Relaxed structures: WCo3

In WCo3, one Co atom in 18 was replaced by Al or Au. All runs used one cell of 24 atoms, in which the atoms and the lattice relaxed.

Al substituting for Co in WCo3 (P63/mmc), 1 in 18, spin-polarized, relaxed in r2SCAN:
24
Lattice="5.1078 0 4.1305 -2.5534 4.3616 4.13 -2.5534 -4.3616 4.13" pbc="T T T"
Co 0.005 -1.409 3.099
Co -1.237 0.723 3.102
Co 1.242 0.745 3.098
W -0.002 -2.968 5.107
Co -2.553 -2.95 5.162
Co 1.254 -0.75 5.151
Co -1.251 -0.747 5.156
Co 3.87 -0.73 5.155
W -2.553 1.421 5.162
Co 0.001 1.402 5.175
W 2.556 1.394 5.218
Co -1.316 3.631 5.171
Co 1.313 -3.617 7.227
W -2.633 -1.447 7.234
W 2.634 -1.447 7.222
Al 0 -1.297 7.228
Co -3.869 0.723 7.223
Co -1.281 0.761 7.22
Co 1.282 0.761 7.236
W 0 2.942 7.228
Co 2.55 2.953 7.227
Co -1.253 -0.75 9.304
Co 1.252 -0.747 9.299
Co 0 1.402 9.281

Al substituting for Co in WCo3 (P63/mmc), 1 in 18, spin-polarized, relaxed in PBEsol:
24
Lattice="5.0937 0 4.0641 -2.5484 4.3626 4.066 -2.5484 -4.3626 4.066" pbc="T T T"
Co 1.235 0.745 3.049
Co 0.004 -1.406 3.057
Co -1.218 0.705 3.06
W -0.006 -2.964 5.009
Co -2.549 -2.942 5.082
Co -1.251 -0.74 5.078
Co 1.248 -0.737 5.07
Co 3.87 -0.706 5.068
W -2.549 1.443 5.082
Co 0.002 1.396 5.093
Co -1.325 3.657 5.095
W 2.55 1.398 5.153
Co 1.309 -3.617 7.114
W -2.634 -1.457 7.128
W 2.631 -1.457 7.101
Al -0.002 -1.311 7.114
Co -3.879 0.705 7.104
Co -1.265 0.739 7.104
Co 1.261 0.739 7.124
W -0.002 2.931 7.114
Co 2.541 2.957 7.106
Co -0.005 1.396 9.135
Co -1.251 -0.737 9.159
Co 1.248 -0.74 9.151

Au substituting for Co in WCo3 (P63/mmc), 1 in 18, spin-polarized, relaxed in r2SCAN:
24
Lattice="5.1126 0 4.1677 -2.5564 4.3939 4.1678 -2.5564 -4.3939 4.1678" pbc="T T T"
Co 0.015 -1.44 3.117
Co -1.24 0.717 3.139
Co 1.24 0.699 3.127
W -0.013 -2.995 5.12
Co -2.556 -2.949 5.21
Co -1.27 -0.703 5.171
Co 1.281 -0.712 5.169
Co 3.873 -0.71 5.21
Co 0.004 1.442 5.207
W -2.556 1.474 5.21
Co -1.317 3.684 5.21
W 2.569 1.399 5.299
Co 1.317 -3.695 7.292
W -2.668 -1.46 7.304
W 2.668 -1.46 7.284
Au 0 -1.424 7.294
Co -3.872 0.717 7.28
Co -1.286 0.751 7.279
Co 1.286 0.751 7.308
W 0 2.932 7.294
Co 2.541 2.954 7.302
Co -1.281 -0.712 9.418
Co 1.269 -0.703 9.416
Co -0.004 1.442 9.38

Au substituting for Co in WCo3 (P63/mmc), 1 in 18, spin-polarized, relaxed in PBEsol:
24
Lattice="5.1172 0 4.0821 -2.5584 4.3854 4.0819 -2.5584 -4.3854 4.0819" pbc="T T T"
Co 0.013 -1.422 3.055
Co -1.223 0.717 3.066
Co 1.223 0.702 3.052
W -0.004 -2.995 5.017
Co -2.558 -2.957 5.102
Co -1.269 -0.706 5.057
Co 1.277 -0.707 5.053
Co 3.888 -0.711 5.098
Co 0.006 1.422 5.1
W -2.558 1.453 5.102
Co -1.329 3.674 5.107
W 2.563 1.39 5.188
W 2.658 -1.451 7.133
Au 0 -1.414 7.143
Co -3.894 0.717 7.139
Co -1.272 0.755 7.127
W 0 2.941 7.143
Co 1.336 -3.683 7.153
W -2.658 -1.451 7.154
Co 1.272 0.755 7.16
Co 2.546 2.964 7.15
Co -1.276 -0.707 9.234
Co 1.27 -0.706 9.23
Co -0.005 1.422 9.187
